Relaxed structures from a DFT study of interstitial Ru in HfSiO4 (I41/amd)

They can include metastable forms and reference structures, such as a clean host or a free molecule. Learned potentials proposed many of the starting structures, and made any amorphous part.

A periodic cell (Hf42O168RuSi42, charge +2), relaxed in r2SCAN:
253
Lattice="-13.1625 0 5.9708 -6.5812 -13.1625 0 3.2906 3.2906 14.927" pbc="T T T"
O -4.506 -8.245 0.344
Si -3.29 -4.927 0.744
O -6.709 -10.274 1.115
O -6.939 -12.732 1.199
O -9.862 -12.73 1.825
O -3.286 -6.142 1.825
O -3.298 -3.713 1.828
Si -6.752 -11.422 2.228
Si -6.582 -4.925 2.246
Hf -3.328 -1.647 2.247
O -5.366 -8.244 2.643
O -1.214 -1.693 2.639
O -7.798 -8.23 2.661
O -5.377 -1.635 2.66
O -11.947 -11.521 3.313
O -7.798 -4.929 3.327
O -5.365 -4.934 3.324
O -7.815 -11.421 3.409
Hf -9.903 -11.508 3.747
Si -6.575 -8.235 3.733
Hf -9.871 -4.942 3.736
Hf -3.292 -4.927 3.736
Si -6.595 -1.645 3.735
O -9.885 -9.446 4.147
O -9.875 -7.011 4.148
O -3.296 -7.006 4.142
O -3.292 -2.853 4.142
O -3.274 -0.422 4.143
O -9.898 -2.85 4.155
O -13.151 -9.453 4.807
O -6.533 -9.472 4.796
O -13.163 -7.024 4.808
O -6.578 -7.023 4.817
O -6.579 -2.86 4.816
O -6.598 -0.427 4.815
O -0.023 -0.392 4.788
Hf -13.134 -11.515 5.209
Si -9.873 -8.229 5.226
Hf -13.164 -4.973 5.208
Hf -6.576 -4.94 5.226
Si -9.849 -1.63 5.217
Si -3.276 -1.64 5.224
Hf -6.629 -11.513 5.298
O -15.222 -11.424 5.547
O -11.091 -11.524 5.643
O -11.092 -4.937 5.641
O -8.655 -4.938 5.64
O -4.503 -4.936 5.637
O -2.072 -4.931 5.634
O -8.669 -11.521 5.671
O -17.719 -11.613 5.929
O -15.236 -8.233 6.297
O -11.087 -8.233 6.307
O -8.649 -8.244 6.297
O -4.512 -8.214 6.311
O -8.657 -1.695 6.319
O -11.125 -1.581 6.271
O -4.494 -1.637 6.298
O -2.056 -1.644 6.298
Si -9.887 -11.525 6.74
Si -16.285 -11.423 6.728
Hf -13.159 -8.235 6.718
Hf -6.579 -8.214 6.724
Si -9.872 -4.96 6.714
Si -3.287 -4.935 6.718
Hf -13.309 -1.752 6.653
Hf -6.543 -1.655 6.711
O -13.171 -10.312 7.13
O -6.586 -10.307 7.137
O -13.163 -6.166 7.125
O -6.582 -6.152 7.131
O -13.157 -3.742 7.124
O -6.568 -3.721 7.13
O -6.594 0.426 7.132
O 0.001 0.433 7.137
Ru -11.518 0.113 7.464
O -16.328 -10.275 7.841
O -9.883 -10.306 7.807
O -9.87 -6.167 7.798
O -3.289 -6.151 7.801
O -9.877 -3.742 7.802
O -3.283 -3.719 7.796
O -9.516 0.43 7.758
O -3.294 0.419 7.807
Si -13.139 -11.523 8.216
Hf -16.447 -8.188 8.215
Hf -9.873 -8.24 8.209
Hf -3.293 -8.219 8.212
Si -13.162 -4.959 8.212
Si -6.576 -4.937 8.213
Hf -3.265 -1.652 8.216
Si -0.003 1.645 8.228
Hf -9.724 -1.752 8.275
O -14.379 -8.221 8.624
O -11.947 -8.235 8.621
O -7.796 -8.23 8.62
O -5.362 -8.225 8.629
O -7.728 -1.683 8.636
O -5.325 -1.642 8.622
O -1.198 -1.647 8.619
O -11.908 -1.582 8.657
O -18.481 -11.613 8.999
O -14.34 -11.504 9.324
O -11.928 -11.524 9.291
O -14.378 -4.936 9.287
O -11.941 -4.937 9.284
O -7.797 -4.931 9.288
O -5.361 -4.941 9.293
O -1.22 1.642 9.297
O 1.215 1.649 9.297
Hf -16.366 -11.483 9.739
Si -13.161 -8.228 9.702
Si -6.582 -8.227 9.703
Hf -9.866 -4.971 9.716
Hf -3.287 -4.933 9.703
Si -6.515 -1.651 9.722
Si -13.184 -1.63 9.711
Si 0.015 -1.646 9.703
Hf -3.287 1.637 9.713
O -9.872 -9.451 10.116
O -16.468 -9.438 10.129
O -9.874 -7.021 10.114
O -3.26 -7.01 10.131
O -9.83 -2.867 10.128
O -3.278 -2.864 10.117
O -9.832 -0.43 10.097
O -3.274 -0.434 10.122
O -13.162 -9.442 10.785
O -6.583 -9.442 10.785
O -13.162 -7.008 10.779
O -6.585 -7.012 10.785
O -6.547 -2.864 10.795
O -13.137 -2.849 10.773
O -6.557 -0.427 10.785
O 0.011 -0.43 10.781
Si -16.461 -8.213 11.203
Si -9.881 -8.237 11.193
Si -3.263 -8.226 11.206
Hf -13.161 -4.94 11.192
Hf -6.576 -4.937 11.2
Si -9.855 -1.634 11.201
Si -3.28 -1.65 11.2
Hf -6.559 1.648 11.211
Hf -0.009 1.643 11.197
O -17.68 -11.522 11.55
O -15.251 -11.504 11.61
O -11.084 -4.934 11.6
O -8.654 -4.945 11.606
O -4.503 -4.935 11.61
O -2.068 -4.926 11.603
O -4.506 1.642 11.61
O -2.078 1.646 11.613
O 2.067 1.656 11.605
O -15.241 -8.222 12.275
O -11.096 -8.228 12.271
O -8.666 -8.228 12.273
O -4.498 -8.22 12.275
O -2.066 -1.651 12.281
O -11.087 -1.629 12.257
O -8.644 -1.633 12.28
O -4.497 -1.645 12.281
Si -16.485 -11.512 12.679
Hf -13.167 -8.224 12.679
Hf -6.609 -8.222 12.673
Si -9.87 -4.933 12.686
Si -3.284 -4.924 12.681
Hf -13.151 -1.656 12.696
Hf -0.001 -1.652 12.688
Hf -6.568 -1.647 12.697
Si -3.293 1.646 12.692
O -13.169 -10.3 13.101
O -6.603 -10.299 13.101
O -6.583 -6.152 13.1
O -13.162 -6.149 13.094
O -13.156 -3.719 13.093
O -6.584 -3.719 13.102
O -6.589 0.432 13.1
O -0.031 0.425 13.092
O -16.488 -10.296 13.758
O -9.888 -10.299 13.766
O -9.877 -6.148 13.764
O -3.277 -6.149 13.754
O -9.871 -3.712 13.76
O -3.284 -3.718 13.773
O -9.898 0.434 13.755
O -3.298 0.43 13.771
Hf -3.381 -8.192 14.144
Hf -9.882 -8.223 14.171
Si -13.16 -4.936 14.177
Si -6.584 -4.934 14.181
Hf -9.861 -1.643 14.18
Hf -3.287 -1.636 14.181
Si -6.596 1.646 14.18
Si -0.064 1.64 14.165
O -14.383 -8.229 14.583
O -11.948 -8.226 14.585
O -7.819 -8.23 14.591
O -5.407 -8.211 14.56
O -11.936 -1.645 14.586
O -7.794 -1.64 14.599
O -5.362 -1.642 14.598
O -1.214 -1.645 14.595
O 1.149 1.609 15.25
O -14.374 -4.935 15.258
O -11.945 -4.935 15.259
O -7.797 -4.937 15.262
O -5.366 -4.926 15.26
O -7.812 1.645 15.262
O -5.384 1.645 15.266
O -1.255 1.652 15.264
Si -13.166 -8.228 15.652
Si -6.609 -8.225 15.668
Hf -9.871 -4.933 15.667
Hf -3.298 -4.895 15.668
Si -6.578 -1.644 15.678
Hf -9.88 1.648 15.671
Hf -3.316 1.647 15.672
O -16.429 -9.443 16.098
O -9.871 -9.446 16.077
O -9.863 -7.007 16.075
O -9.869 -2.859 16.082
O -3.29 -2.851 16.093
O -9.868 -0.423 16.087
O -3.294 -0.421 16.092
O -13.167 -9.439 16.745
O -13.163 -7.018 16.745
O -6.577 -7.015 16.753
O -13.154 -2.862 16.753
O -6.578 -2.858 16.76
O -6.584 -0.427 16.762
Si -9.859 -8.226 17.142
Hf -13.166 -4.926 17.157
Hf -6.585 -4.931 17.165
Si -9.87 -1.645 17.163
Hf -6.591 1.636 17.159
O -11.096 -4.954 17.582
O -8.657 -4.939 17.573
O -4.524 1.646 17.588
O -8.655 1.66 17.596
O -11.077 -8.229 18.212
O -11.086 -1.656 18.244
O -8.657 -1.645 18.249
O -15.23 -8.236 18.305
Hf -13.118 -8.222 18.583
Si -9.872 -4.948 18.652
Si -9.884 1.656 18.654
O -13.21 -6.183 19.088
O -13.164 -3.734 19.068
O -6.557 2.898 19.095
O -9.91 0.422 19.726
O -9.91 2.859 19.759
Si -13.169 -4.946 20.15
O -11.943 -1.64 20.564

A periodic cell (Hf42O168RuSi42, charge +4, atomic moments summing to 1.9 μB), relaxed in r2SCAN:
253
Lattice="-13.1625 0 5.9708 -6.5812 -13.1625 0 3.2906 3.2906 14.927" pbc="T T T"
O -4.508 -8.263 0.346
Si -3.287 -4.919 0.742
O -6.729 -10.287 1.087
O -6.886 -12.78 1.23
O -9.849 -12.737 1.821
O -3.285 -6.136 1.821
O -3.296 -3.706 1.828
Si -6.808 -11.397 2.211
Si -6.583 -4.916 2.251
Hf -3.359 -1.65 2.258
O -5.365 -8.261 2.64
O -1.196 -1.699 2.621
O -7.795 -8.241 2.659
O -5.39 -1.63 2.665
O -11.942 -11.528 3.311
O -7.798 -4.924 3.332
O -5.363 -4.93 3.326
O -7.804 -11.425 3.423
Hf -9.915 -11.504 3.745
Si -6.574 -8.241 3.735
Hf -9.87 -4.943 3.737
Hf -3.291 -4.919 3.74
Si -6.609 -1.646 3.737
O -9.886 -9.451 4.145
O -9.875 -7.013 4.147
O -3.303 -7 4.134
O -3.286 -2.844 4.137
O -3.264 -0.419 4.138
O -9.932 -2.835 4.178
O -13.153 -9.466 4.805
O -6.525 -9.491 4.787
O -13.166 -7.039 4.807
O -6.58 -7.031 4.817
O -6.579 -2.857 4.821
O -6.606 -0.427 4.819
O -0.024 -0.358 4.777
Hf -13.127 -11.518 5.207
Si -9.873 -8.232 5.224
Hf -13.163 -5.003 5.19
Hf -6.575 -4.944 5.225
Si -9.841 -1.607 5.216
Si -3.258 -1.635 5.223
Hf -6.662 -11.498 5.365
O -15.24 -11.432 5.533
O -11.099 -11.533 5.642
O -11.097 -4.945 5.644
O -8.658 -4.938 5.64
O -4.501 -4.929 5.636
O -2.07 -4.922 5.628
O -8.686 -11.519 5.673
O -17.749 -11.7 6.072
O -8.648 -8.25 6.294
O -15.242 -8.248 6.297
O -11.088 -8.238 6.305
O -4.52 -8.204 6.311
O -8.668 -1.706 6.334
O -4.478 -1.63 6.293
O -2.035 -1.641 6.291
O -11.152 -1.479 6.277
Hf -13.399 -1.816 6.611
Si -9.9 -11.529 6.747
Si -16.233 -11.405 6.747
Hf -13.16 -8.244 6.717
Hf -6.582 -8.201 6.734
Si -9.874 -4.977 6.711
Si -3.283 -4.93 6.716
Hf -6.508 -1.664 6.7
O -13.183 -10.325 7.129
O -13.167 -6.171 7.118
O -6.585 -6.146 7.129
O -13.14 -3.742 7.132
O -6.566 -3.717 7.13
O -6.609 0.415 7.134
O -0.001 0.438 7.15
O -6.595 -10.303 7.153
Ru -11.524 0.122 7.472
O -9.573 0.376 7.728
O -9.892 -10.311 7.808
O -9.868 -6.173 7.802
O -3.289 -6.145 7.797
O -9.891 -3.743 7.793
O -3.278 -3.711 7.793
O -3.295 0.415 7.809
O -16.31 -10.291 7.869
Si -13.13 -11.532 8.216
Hf -9.873 -8.251 8.21
Hf -16.446 -8.165 8.211
Hf -3.296 -8.212 8.207
Si -13.158 -4.975 8.214
Si -6.575 -4.933 8.215
Hf -3.241 -1.651 8.224
Si -0.004 1.648 8.246
Hf -9.622 -1.819 8.312
O -14.385 -8.225 8.622
O -11.953 -8.241 8.615
O -7.798 -8.225 8.618
O -5.365 -8.217 8.631
O -7.688 -1.691 8.647
O -5.3 -1.64 8.617
O -1.183 -1.647 8.62
O -11.879 -1.464 8.659
O -18.46 -11.691 8.868
O -14.344 -11.531 9.318
O -11.927 -11.527 9.293
O -14.375 -4.935 9.283
O -11.935 -4.944 9.28
O -7.802 -4.917 9.284
O -5.361 -4.941 9.294
O -1.222 1.642 9.307
O 1.213 1.653 9.306
Si -13.164 -8.232 9.699
Si -6.587 -8.224 9.703
Hf -9.864 -5.001 9.73
Hf -3.283 -4.928 9.696
Si -13.194 -1.603 9.717
Si -6.466 -1.65 9.736
Si 0.028 -1.641 9.706
Hf -3.283 1.635 9.721
Hf -16.316 -11.448 9.807
O -9.876 -9.457 10.113
O -16.474 -9.429 10.138
O -9.88 -7.03 10.112
O -3.246 -7.004 10.129
O -9.816 -2.864 10.131
O -3.27 -2.861 10.118
O -9.812 -0.424 10.082
O -3.266 -0.432 10.126
O -13.1 -2.833 10.75
O -13.173 -9.45 10.778
O -6.59 -9.438 10.786
O -13.163 -7.009 10.772
O -6.596 -7.009 10.785
O -6.526 -2.863 10.801
O -6.538 -0.423 10.787
O 0.02 -0.428 10.784
Si -16.469 -8.195 11.206
Si -9.891 -8.247 11.191
Si -3.253 -8.222 11.196
Hf -13.157 -4.943 11.19
Hf -6.571 -4.936 11.202
Si -9.844 -1.62 11.206
Si -3.271 -1.648 11.203
Hf -6.537 1.647 11.227
Hf -0.013 1.643 11.199
O -17.683 -11.521 11.534
O -15.25 -11.493 11.625
O -8.652 -4.952 11.604
O -11.08 -4.934 11.594
O -4.499 -4.927 11.608
O -2.062 -4.917 11.6
O -4.504 1.642 11.61
O -2.078 1.649 11.618
O 2.063 1.667 11.611
O -11.081 -1.614 12.248
O -15.247 -8.212 12.269
O -11.106 -8.231 12.264
O -8.677 -8.228 12.271
O -4.504 -8.207 12.258
O -2.06 -1.652 12.285
O -8.635 -1.623 12.28
O -4.489 -1.644 12.284
Si -16.499 -11.508 12.689
Hf -13.173 -8.222 12.672
Hf -6.639 -8.22 12.657
Si -9.868 -4.932 12.685
Si -3.278 -4.906 12.673
Hf -13.135 -1.66 12.71
Hf 0.002 -1.654 12.686
Hf -6.559 -1.648 12.709
Si -3.294 1.65 12.694
O -13.169 -10.3 13.1
O -6.618 -10.294 13.102
O -6.575 -6.158 13.104
O -13.162 -6.146 13.085
O -13.151 -3.715 13.08
O -6.585 -3.721 13.103
O -6.588 0.434 13.1
O -0.046 0.425 13.092
O -3.274 -6.141 13.742
O -16.505 -10.291 13.758
O -9.897 -10.297 13.767
O -9.878 -6.146 13.763
O -9.866 -3.707 13.754
O -3.279 -3.712 13.779
O -9.909 0.436 13.756
O -3.301 0.435 13.773
Hf -3.437 -8.156 14.074
Hf -9.894 -8.221 14.162
Si -13.157 -4.932 14.168
Si -6.583 -4.936 14.181
Hf -9.851 -1.642 14.188
Hf -3.285 -1.624 14.182
Si -6.604 1.648 14.18
Si -0.107 1.642 14.155
O -14.387 -8.229 14.571
O -11.951 -8.223 14.575
O -7.824 -8.229 14.587
O -5.407 -8.236 14.565
O -11.927 -1.646 14.585
O -7.789 -1.636 14.604
O -5.357 -1.64 14.604
O -1.211 -1.644 14.595
O 1.115 1.604 15.241
O -14.37 -4.926 15.251
O -11.944 -4.927 15.251
O -7.794 -4.939 15.264
O -5.362 -4.927 15.258
O -7.82 1.645 15.262
O -5.396 1.644 15.27
O -1.276 1.657 15.271
Si -13.17 -8.227 15.632
Si -6.622 -8.229 15.666
Hf -9.871 -4.932 15.661
Hf -3.303 -4.869 15.669
Si -6.574 -1.641 15.684
Hf -3.337 1.65 15.668
Hf -9.887 1.651 15.673
O -16.422 -9.44 16.099
O -9.873 -9.447 16.074
O -9.857 -7.007 16.07
O -9.864 -2.859 16.081
O -3.286 -2.846 16.1
O -9.864 -0.418 16.093
O -3.294 -0.415 16.096
O -13.168 -9.437 16.73
O -13.159 -7.015 16.727
O -6.568 -7.021 16.753
O -13.146 -2.859 16.754
O -6.573 -2.857 16.765
O -6.584 -0.426 16.772
Si -9.85 -8.226 17.132
Hf -13.165 -4.912 17.141
Hf -6.603 1.629 17.148
Hf -6.588 -4.926 17.162
Si -9.867 -1.645 17.161
O -11.1 -4.965 17.581
O -8.658 -4.946 17.573
O -4.542 1.648 17.596
O -8.656 1.675 17.604
O -11.064 -8.228 18.207
O -11.082 -1.664 18.246
O -15.231 -8.235 18.321
O -8.657 -1.651 18.253
Hf -13.087 -8.211 18.513
Si -9.876 -4.961 18.647
Si -9.889 1.669 18.651
O -13.223 -6.206 19.096
O -13.162 -3.743 19.067
O -6.559 2.928 19.109
O -9.92 0.423 19.722
O -9.925 2.865 19.774
Si -13.173 -4.955 20.146
O -11.935 -1.629 20.567

A periodic cell (Hf42O168RuSi42), relaxed in r2SCAN:
253
Lattice="-13.1625 0 5.9708 -6.5812 -13.1625 0 3.2906 3.2906 14.927" pbc="T T T"
O -4.499 -8.226 0.298
Si -3.285 -4.931 0.745
O -6.648 -10.257 1.114
O -6.839 -12.714 1.178
O -9.864 -12.724 1.822
O -3.285 -6.15 1.819
O -3.289 -3.715 1.827
Si -6.703 -11.423 2.216
Si -6.577 -4.923 2.24
Hf -3.307 -1.641 2.242
O -5.358 -8.229 2.627
O -7.789 -8.221 2.652
O -1.228 -1.67 2.65
O -5.371 -1.633 2.657
O -11.953 -11.517 3.319
O -7.792 -4.925 3.322
O -5.36 -4.935 3.317
O -7.819 -11.441 3.365
Hf -9.908 -11.508 3.744
Si -6.563 -8.232 3.72
Hf -9.865 -4.92 3.742
Hf -3.285 -4.941 3.725
Si -6.584 -1.641 3.74
O -9.873 -9.437 4.141
O -9.866 -7 4.148
O -3.288 -7.014 4.133
O -3.289 -2.86 4.143
O -3.286 -0.426 4.141
O -9.9 -2.835 4.178
O -6.541 -9.465 4.787
O -13.167 -9.443 4.806
O -13.151 -7.012 4.805
O -6.568 -7.021 4.806
O -6.569 -2.863 4.811
O -6.587 -0.428 4.822
O 0.027 -0.441 4.769
Hf -13.216 -11.52 5.235
Hf -6.591 -11.535 5.241
Si -9.867 -8.222 5.221
Hf -13.16 -4.952 5.217
Hf -6.571 -4.936 5.222
Si -9.843 -1.598 5.235
Si -3.284 -1.643 5.222
O -15.291 -11.526 5.612
O -11.101 -11.517 5.637
O -8.66 -11.528 5.647
O -11.084 -4.932 5.645
O -8.649 -4.939 5.636
O -4.5 -4.937 5.629
O -2.069 -4.942 5.631
O -15.227 -8.207 6.296
O -11.082 -8.23 6.301
O -8.644 -8.238 6.292
O -4.5 -8.229 6.291
O -8.636 -1.678 6.314
O -4.498 -1.644 6.302
O -2.064 -1.634 6.299
O -11.081 -1.53 6.328
Si -16.578 -11.492 6.662
Si -9.884 -11.522 6.717
Hf -13.158 -8.236 6.714
Hf -6.573 -8.228 6.707
Si -9.862 -4.951 6.719
Si -3.284 -4.935 6.709
Hf -13.226 -1.717 6.709
Hf -6.563 -1.648 6.725
O -13.167 -10.306 7.125
O -6.577 -10.311 7.117
O -13.149 -6.171 7.129
O -6.579 -6.158 7.124
O -13.189 -3.759 7.103
O -6.563 -3.728 7.122
O -6.57 0.424 7.148
O 0.004 0.425 7.116
Ru -11.383 0.192 7.613
O -16.4 -10.292 7.792
O -9.867 -10.304 7.793
O -9.864 -6.173 7.791
O -3.287 -6.153 7.784
O -9.853 -3.75 7.81
O -3.278 -3.718 7.788
O -3.285 0.426 7.796
O -9.387 0.417 7.912
Si -13.136 -11.513 8.215
Hf -16.44 -8.245 8.195
Hf -9.866 -8.239 8.205
Hf -3.292 -8.229 8.184
Si -13.157 -4.957 8.209
Si -6.574 -4.941 8.205
Hf -3.268 -1.642 8.205
Si 0.005 1.641 8.204
Hf -9.767 -1.708 8.307
O -14.367 -8.23 8.621
O -11.936 -8.238 8.622
O -7.795 -8.232 8.615
O -5.368 -8.227 8.604
O -7.719 -1.707 8.639
O -5.316 -1.645 8.633
O -1.198 -1.638 8.616
O -11.961 -1.896 8.654
O -18.517 -11.544 9.143
O -11.908 -11.518 9.282
O -14.373 -4.942 9.285
O -11.94 -4.943 9.287
O -7.788 -4.942 9.289
O -5.357 -4.935 9.28
O -1.209 1.644 9.282
O 1.222 1.64 9.282
O -14.299 -11.448 9.351
Hf -16.354 -11.529 9.677
Si -13.152 -8.232 9.701
Si -6.578 -8.226 9.693
Hf -9.863 -4.96 9.705
Hf -3.283 -4.931 9.69
Si -13.176 -1.705 9.708
Si -6.519 -1.654 9.722
Si 0.015 -1.633 9.7
Hf -3.277 1.644 9.701
O -16.441 -9.451 10.105
O -9.86 -9.447 10.116
O -9.866 -7.018 10.113
O -3.309 -7.006 10.089
O -3.268 -2.856 10.113
O -3.267 -0.424 10.117
O -9.813 -2.895 10.159
O -9.831 -0.456 10.171
O -13.136 -9.436 10.794
O -6.575 -9.441 10.774
O -13.156 -7.012 10.777
O -6.574 -7.01 10.774
O -13.21 -2.88 10.825
O -6.539 -2.863 10.802
O -6.554 -0.428 10.789
O 0.012 -0.415 10.777
Hf -13.137 -11.51 11.207
Si -16.446 -8.233 11.18
Si -9.867 -8.232 11.195
Si -3.313 -8.231 11.153
Hf -13.159 -4.949 11.201
Hf -6.574 -4.935 11.193
Si -9.848 -1.672 11.234
Si -3.273 -1.64 11.194
Hf 0.007 1.654 11.193
O -17.675 -11.537 11.568
O -15.229 -11.523 11.606
O -8.646 -4.951 11.612
O -11.081 -4.94 11.609
O -4.5 -4.909 11.587
O -2.063 -4.925 11.598
O -4.491 1.648 11.609
O -2.061 1.654 11.61
O 2.077 1.66 11.613
O -15.232 -8.229 12.262
O -11.083 -8.224 12.273
O -8.652 -8.224 12.274
O -4.511 -8.222 12.257
O -11.081 -1.679 12.286
O -8.635 -1.663 12.311
O -4.489 -1.636 12.277
O -2.06 -1.631 12.275
Hf -13.158 -8.229 12.683
Hf -6.586 -8.217 12.687
Si -9.864 -4.938 12.689
Si -3.287 -4.906 12.666
Hf -13.153 -1.662 12.692
Hf -6.561 -1.642 12.703
Hf 0.008 -1.63 12.684
Si -9.885 1.634 12.663
Si -3.278 1.654 12.689
O -13.155 -10.3 13.104
O -6.586 -10.291 13.101
O -13.158 -6.155 13.097
O -6.574 -6.142 13.095
O -13.153 -3.724 13.11
O -6.572 -3.712 13.106
O -6.573 0.431 13.106
O -0.006 0.441 13.096
O -16.467 -10.309 13.741
O -3.335 -6.122 13.735
O -9.87 -10.293 13.768
O -9.868 -6.153 13.769
O -9.86 -3.722 13.77
O -3.28 -3.696 13.755
O -9.88 0.423 13.753
O -3.284 0.44 13.77
Hf -3.281 -8.183 14.113
Hf -9.875 -8.221 14.18
Si -13.155 -4.941 14.181
Si -6.574 -4.929 14.181
Hf -9.855 -1.648 14.192
Hf -3.278 -1.625 14.18
Si -6.58 1.648 14.184
Si -0.022 1.653 14.175
O -14.384 -8.23 14.579
O -11.948 -8.222 14.584
O -7.806 -8.222 14.594
O -5.378 -8.2 14.565
O -11.932 -1.637 14.594
O -7.783 -1.631 14.612
O -5.352 -1.63 14.602
O -1.212 -1.625 14.595
O -14.374 -4.934 15.253
O -11.936 -4.934 15.255
O -7.789 -4.933 15.261
O -5.36 -4.913 15.261
O -7.801 1.647 15.257
O -5.367 1.649 15.266
O 1.192 1.63 15.256
O -1.23 1.657 15.261
Hf -3.283 -4.9 15.648
Si -13.168 -8.224 15.659
Si -6.581 -8.217 15.664
Hf -9.861 -4.932 15.672
Si -6.566 -1.628 15.688
Hf -9.87 1.647 15.658
Hf -3.3 1.657 15.677
O -16.485 -9.446 16.047
O -9.878 -9.436 16.087
O -9.869 -7.005 16.085
O -9.854 -2.852 16.086
O -3.285 -2.845 16.083
O -9.864 -0.42 16.088
O -3.287 -0.414 16.092
O -13.163 -9.441 16.732
O -13.166 -6.996 16.724
O -6.575 -7.004 16.749
O -13.152 -2.846 16.748
O -6.568 -2.847 16.764
O -6.571 -0.412 16.771
Si -9.875 -8.22 17.165
Hf -13.143 -4.915 17.152
Hf -6.57 -4.925 17.165
Si -9.86 -1.637 17.166
Hf -6.586 1.67 17.176
O -11.062 -4.905 17.556
O -8.639 -4.938 17.58
O -8.656 1.662 17.575
O -4.513 1.651 17.591
O -15.254 -8.253 18.178
O -11.087 -8.215 18.243
O -11.077 -1.636 18.244
O -8.646 -1.637 18.25
Hf -13.169 -8.163 18.629
Si -9.861 -4.937 18.652
Si -9.864 1.666 18.66
O -13.061 -6.072 18.993
O -13.159 -3.676 19.07
O -6.584 2.899 19.076
O -9.865 0.44 19.74
O -9.858 2.874 19.754
Si -13.141 -4.91 20.129
O -14.366 -7.828 20.336
O -11.942 -1.637 20.56
